Crystal record: NaAg4Bi2 (R-3m)

This crystal was modelled from NaAg4Sb2 (R-3m; itself made from NaCu4Sb2 by substitution) by replacing Sb by Bi.

The geometry is from PBEsol (VASP, 450 eV cutoff) under symmetry constraints. Values from the machine-learned potential SevenNet-0 follow a separate relaxation.

Computing times, on virtual CPUs of a shared server
Method | k-points | One run
PBEsol (VASP) | 9×9×9 | 2.2 min on 2 CPUs
r2SCAN+rVV10 (VASP) | 9×9×9 | 5.4 min on 4 CPUs
SevenNet-0 | n/a | under 1 s on 1 CPU
One run is the wall time to compute the 7-atom cell from scratch, at fixed geometry with those k-points, plus any analysis of its bands, orbitals and charges, which differs between methods.

A machine-learned potential finds that this structure, once disturbed, distorts and gains at least 24 meV per atom. The density of states is a broadened average over interpolated bands, and can be 20% or more from the value at the Fermi level itself.

data_NaAg4Bi2
_symmetry_space_group_name_H-M 'R-3m'
_symmetry_Int_Tables_number 166
_cell_length_a 4.718
_cell_length_b 4.718
_cell_length_c 24.72
_cell_angle_alpha 90
_cell_angle_beta 90
_cell_angle_gamma 120
loop_
_atom_site_label
_atom_site_fract_x
_atom_site_fract_y
_atom_site_fract_z
Na1 0 0 0
Ag1 0 0 0.1413
Ag2 0 0 0.4426
Bi1 0 0 0.2598

Property | PBEsol | SevenNet-0
Formation energy (eV/atom) | −0.033 | −0.086
Volume per atom (Å³) | 22.69 | 24.18
Density of states at E_F (states/eV per atom) | 0.28 | n/a

It has no band gap in PBEsol, and the states at the Fermi level are mainly Bi p and Ag d.

At 0 K, SevenNet-0 finds almost no stiffness against one strain.